Relaxed structures: Cd3S2Se

In Cd3S2Se, every Cd atom was replaced by Zn or Hg. Each began in the structure of Cd3S2Se, and the atoms and the lattice relaxed within its symmetry.

Cd3S2Se (Cm), relaxed in r2SCAN (VASP):
{"group": "Cm", "cell": {"a": 15.573, "b": 4.226, "c": 10.046, "beta": 105.23}, "sites": [["Cd", "2a", 0.0563, 0, 0.6198], ["Cd", "2a", 0.1108, 0, 0.2111], ["Cd", "2a", 0.2234, 0.5, 0.9443], ["Cd", "2a", 0.2775, 0.5, 0.5667], ["Cd", "2a", 0.3865, 0, 0.2692], ["Cd", "2a", 0.4448, 0, 0.8891], ["S", "2a", 0.0971, 0.5, 0.0641], ["S", "2a", 0.151, 0.5, 0.6857], ["S", "2a", 0.318, 0, 0.0093], ["S", "2a", 0.4304, 0.5, 0.7413], ["Se", "2a", 0.2627, 0, 0.4051], ["Se", "2a", 0.4875, 0.5, 0.3482]]}

Cd3S2Se (Cm), relaxed in PBE (VASP):
{"group": "Cm", "cell": {"a": 15.72, "b": 4.262, "c": 10.141, "beta": 105.27}, "sites": [["Cd", "2a", 0.0564, 0, 0.6201], ["Cd", "2a", 0.1107, 0, 0.211], ["Cd", "2a", 0.2232, 0.5, 0.9443], ["Cd", "2a", 0.2776, 0.5, 0.5668], ["Cd", "2a", 0.3866, 0, 0.2691], ["Cd", "2a", 0.4446, 0, 0.8891], ["S", "2a", 0.097, 0.5, 0.0639], ["S", "2a", 0.1512, 0.5, 0.6858], ["S", "2a", 0.318, 0, 0.0094], ["S", "2a", 0.4304, 0.5, 0.7414], ["Se", "2a", 0.2626, 0, 0.4049], ["Se", "2a", 0.4876, 0.5, 0.3483]]}

Zn3S2Se (Cm), relaxed in r2SCAN (VASP):
{"group": "Cm", "cell": {"a": 14.358, "b": 3.871, "c": 9.237, "beta": 105.68}, "sites": [["S", "2a", 0.0976, 0.5, 0.064], ["S", "2a", 0.1517, 0.5, 0.6856], ["S", "2a", 0.3182, 0, 0.0086], ["S", "2a", 0.4309, 0.5, 0.7413], ["Se", "2a", 0.2632, 0, 0.4049], ["Se", "2a", 0.4874, 0.5, 0.3471], ["Zn", "2a", 0.0562, 0, 0.6209], ["Zn", "2a", 0.1104, 0, 0.2113], ["Zn", "2a", 0.2226, 0.5, 0.9445], ["Zn", "2a", 0.2774, 0.5, 0.5678], ["Zn", "2a", 0.3857, 0, 0.2681], ["Zn", "2a", 0.4446, 0, 0.89]]}

Hg3S2Se (Cm), relaxed in r2SCAN (VASP):
{"group": "Cm", "cell": {"a": 15.739, "b": 4.259, "c": 10.151, "beta": 105.41}, "sites": [["Hg", "2a", 0.0556, 0, 0.62], ["Hg", "2a", 0.1109, 0, 0.211], ["Hg", "2a", 0.2239, 0.5, 0.9444], ["Hg", "2a", 0.2767, 0.5, 0.5669], ["Hg", "2a", 0.3865, 0, 0.2687], ["Hg", "2a", 0.4453, 0, 0.8892], ["S", "2a", 0.0975, 0.5, 0.0641], ["S", "2a", 0.1507, 0.5, 0.6857], ["S", "2a", 0.3184, 0, 0.0093], ["S", "2a", 0.43, 0.5, 0.7413], ["Se", "2a", 0.2629, 0, 0.405], ["Se", "2a", 0.4878, 0.5, 0.3484]]}

Hg3S2Se (Cm), relaxed in PBE (VASP):
{"group": "Cm", "cell": {"a": 15.92, "b": 4.307, "c": 10.269, "beta": 105.42}, "sites": [["Hg", "2a", 0.056, 0, 0.6203], ["Hg", "2a", 0.1105, 0, 0.2111], ["Hg", "2a", 0.2235, 0.5, 0.9441], ["Hg", "2a", 0.2773, 0.5, 0.5665], ["Hg", "2a", 0.3865, 0, 0.2687], ["Hg", "2a", 0.445, 0, 0.8892], ["S", "2a", 0.0973, 0.5, 0.0641], ["S", "2a", 0.1511, 0.5, 0.6856], ["S", "2a", 0.3182, 0, 0.0095], ["S", "2a", 0.4302, 0.5, 0.7415], ["Se", "2a", 0.2627, 0, 0.4047], ["Se", "2a", 0.4876, 0.5, 0.3486]]}

Hg3S2Se (Cm), held on the lattice of Cd3S2Se, relaxed in r2SCAN (VASP):
{"group": "Cm", "cell": {"a": 15.574, "b": 4.226, "c": 10.046, "beta": 105.23}, "sites": [["Hg", "2a", 0.0553, 0, 0.6198], ["Hg", "2a", 0.1112, 0, 0.2108], ["Hg", "2a", 0.2245, 0.5, 0.9445], ["Hg", "2a", 0.2763, 0.5, 0.5672], ["Hg", "2a", 0.3865, 0, 0.2682], ["Hg", "2a", 0.446, 0, 0.889], ["S", "2a", 0.0977, 0.5, 0.0643], ["S", "2a", 0.15, 0.5, 0.6859], ["S", "2a", 0.3184, 0, 0.0088], ["S", "2a", 0.4295, 0.5, 0.7414], ["Se", "2a", 0.2629, 0, 0.4055], ["Se", "2a", 0.4877, 0.5, 0.3484]]}

Hg3S2Se (Cm), held on the lattice of Cd3S2Se, relaxed in PBE (VASP):
{"group": "Cm", "cell": {"a": 15.72, "b": 4.262, "c": 10.141, "beta": 105.27}, "sites": [["Hg", "2a", 0.0559, 0, 0.6204], ["Hg", "2a", 0.1107, 0, 0.2106], ["Hg", "2a", 0.224, 0.5, 0.9443], ["Hg", "2a", 0.2771, 0.5, 0.5669], ["Hg", "2a", 0.3865, 0, 0.2685], ["Hg", "2a", 0.4453, 0, 0.8891], ["S", "2a", 0.0974, 0.5, 0.064], ["S", "2a", 0.1507, 0.5, 0.6857], ["S", "2a", 0.3183, 0, 0.0093], ["S", "2a", 0.4299, 0.5, 0.7415], ["Se", "2a", 0.2626, 0, 0.4049], ["Se", "2a", 0.4877, 0.5, 0.3488]]}
